Magnetic moments of TiMn4Fe3O12 (Im-3)

The starting structure is that of Mn7PbO12 (R-3), with the Mn on one of its sites replaced by Fe, and Pb replaced by Ti.

Method
VASP relaxed the atoms and the lattice in PBE+U, with PBE PAW potentials (O, Ti_pv, Mn_pv, Fe_pv), a 520 eV cutoff, Gaussian smearing of 0.05 eV, U = 3.9 eV on Mn d, U = 5.3 eV on Fe d and 4×4×4 k-points along the computed cell's own vectors. r2SCAN was run once at that geometry, with no U, from the same starting spins. The spins are collinear and spin–orbit coupling is left out, so no moment has an orbital part. An atom's moment is the part within a sphere round it, so the atoms' moments needn't add up to the cell's. In a test, such moments on V to Ni lay typically 0.2 to 0.4 μB from measured ordered moments. In a test, a search of spin orders like the one below ended with antiparallel spins for three in four known antiferromagnets, and with parallel ones for seven in eight ferromagnets.

Computing times, on virtual CPUs of a shared server
Method | k-points | Work | Runs | Total CPU time
PBE+U (VASP) | 4×4×4 | 1 cell of 20 atoms, relaxed | 8 | 9.8 h
r2SCAN (VASP) | 4×4×4 | 1 cell of 20 atoms, fixed geometry | 1 | 42 min
A total includes any relaxation, mostly from another method's geometry, and further runs for band edges, spin states, other properties or references, whose cells and meshes can differ.

A machine-learned potential finds that the relaxed structure, once disturbed, distorts and gains about 114 meV per atom or more. In a metal, r2SCAN tends to overstate moments. The PBE+U formation energy is against the pure elements, each relaxed by the same method but with no U on Mn or Fe. It includes the fitted corrections of Wang et al. (2021) that the Materials Project uses: −0.687 eV for each O, −1.668 eV for each Mn and −2.256 eV for each Fe. In a test on known compounds, such values lay typically 0.05 eV per atom from measured enthalpies, and over 0.18 in one case of ten. It doesn't show whether the crystal is stable against other compounds.

Structure
The crystal is cubic, Im-3 (No. 204), with a = 7.435 Å. These and the sites are of the conventional cell, and the computed one has 20 atoms.

Element | Site | Position | Spin moment in PBE+U (μB) | Spin moment in r2SCAN (μB)
O | 24g | 0, 0.1736, 0.2871 | −0.06 | 0.01
Ti | 2a | 0, 0, 0 | 0.29 | 0.73
Mn | 8c | 1/4, 1/4, 1/4 | 3.69 | 3.44
Fe | 6b | 0, 0, 1/2 | 3.71 | 3.55

Results
Net spin moment of the 20-atom cell: PBE+U gives 26.00 μB, r2SCAN gives 26.11 μB
Formation energy: PBE+U gives −1.812 eV/atom
Volume: PBE+U gives 10.28 Å³ per atom

In PBE+U the state given has parallel spins, and no gap or one of under 0.1 eV. Its spins started with sizes of 0.6 μB on Ti, 5 μB on Mn and 5 μB on Fe. The crystal was first relaxed from a start with parallel spins, and two other patterns of signs were then tried at that geometry. The first state is the one given. The nearest other had antiparallel spins that don't cancel, with a net moment of 4.31 μB for this cell, and lay 124 meV per atom of Fe or Mn above it. An order that wasn't tried may lie lower. The relaxation kept the symmetry of the atoms and their starting spins. Any distortions of under 0.02 Å were then averaged out. The crystal started in the space group R-3 and ended in Im-3.